Relaxed structures: AlPO4

In AlPO4 at 15 GPa, every Al atom was replaced by B, Sc or Ga. Each began in the structure of AlPO4, and the atoms and the lattice relaxed at 15 GPa within its symmetry.

BPO4 (P3121), at 15 GPa, relaxed in PBEsol (Quantum ESPRESSO):
{"group": "P3_121", "cell": {"a": 4.259, "c": 9.695}, "sites": [["B", "3a", 0, 0.4509, "2/3"], ["O", "6c", 0.0871, 0.6946, 0.7834], ["O", "6c", 0.1024, 0.7088, 0.2901], ["P", "3b", 0, 0.4514, "1/6"]]}

ScPO4 (P3121), at 15 GPa, relaxed in PBEsol (Quantum ESPRESSO):
{"group": "P3_121", "cell": {"a": 4.262, "c": 10.795}, "sites": [["O", "6c", 0.0304, 0.5021, 0.0519], ["O", "6c", 0.1035, 0.775, 0.5044], ["P", "3b", 0, 0.2817, "1/6"], ["Sc", "3a", 0, 0.4297, "2/3"]]}

GaPO4 (P3121), at 15 GPa, relaxed in PBEsol (Quantum ESPRESSO):
{"group": "P3_121", "cell": {"a": 4.437, "c": 10.664}, "sites": [["Ga", "3a", 0, 0.4302, "2/3"], ["O", "6c", 0.0273, 0.631, 0.2825], ["O", "6c", 0.0483, 0.6924, 0.8062], ["P", "3b", 0, 0.4128, "1/6"]]}
